Relaxed structures: CHN

In CHN, every H atom was replaced by F, Cl or Br. Each began in the structure of CHN, and the atoms and the lattice relaxed within its symmetry.

CBrN (I4mm), unstable to distortion according to a learned potential, relaxed in r2SCAN+D3(BJ):
{"group": "I4mm", "cell": {"a": 5.232, "c": 5.721}, "sites": [["Br", "2a", 0, 0, 0.7344], ["C", "2a", 0, 0, 0.0455], ["N", "2a", 0, 0, 0.2478]]}
